Zr8C3N5 (Cm)

The starting structure is that of ZrN (Fm-3m), with 3/8 of the N replaced by C in one ordered arrangement.

Method
The DFT code relaxed the cell in PBEsol, with the DFT code's soft PAW datasets, plane waves to 420 eV, Gaussian smearing of 0.1 eV. A copy was also relaxed with the machine-learned potential PET-OMat-S.

Computing times, on virtual CPUs of a shared Intel Xeon (Granite Rapids) server
Method | k-points | One run
PBEsol | 10×10×3 | 1.8 min on 4 CPUs
r2SCAN | 10×10×3 | 3.6 min on 2 CPUs
PET-OMat-S | n/a | under 1 s on 1 CPU
One run is the wall time to compute the 16-atom cell from scratch, at fixed geometry with those k-points, plus any analysis of its bands, orbitals and charges, which differs between methods.

The density of states is a broadened average over interpolated bands, and can be 20% or more from the value at the Fermi level itself. The formation energy's elemental references include diamond-cubic C.

Structure
The crystal is monoclinic (Cm). Its primitive cell in POSCAR format:
Zr8C3N5
1.0
5.3945 -1.6254 0.0005
5.3945 1.6254 0.0005
-1.9605 0 11.0896
C N Zr
3 5 8
Direct
0.999 0.999 0.0021
0.7508 0.7508 0.6224
0.5002 0.5002 0.7502
0.7489 0.7489 0.1281
0.4986 0.4986 0.2502
0.251 0.251 0.3738
0.002 0.002 0.4967
0.2493 0.2493 0.8765
0.1227 0.1227 0.1874
0.8751 0.8751 0.3125
0.6278 0.6278 0.4371
0.3764 0.3764 0.563
0.1258 0.1258 0.6874
0.8752 0.8752 0.8123
0.623 0.623 0.9381
0.3741 0.3741 0.0622

Properties
Property | PBEsol | PET-OMat-S
Formation energy (eV/atom) | −1.591 | −1.518
Bulk modulus (GPa) | n/a | 230
Density of states within 0.4 eV of E_F (states/eV per atom) | 0.27 | n/a

Stability
At 0 K, PET-OMat-S finds no imaginary vibration in a supercell of 64 atoms.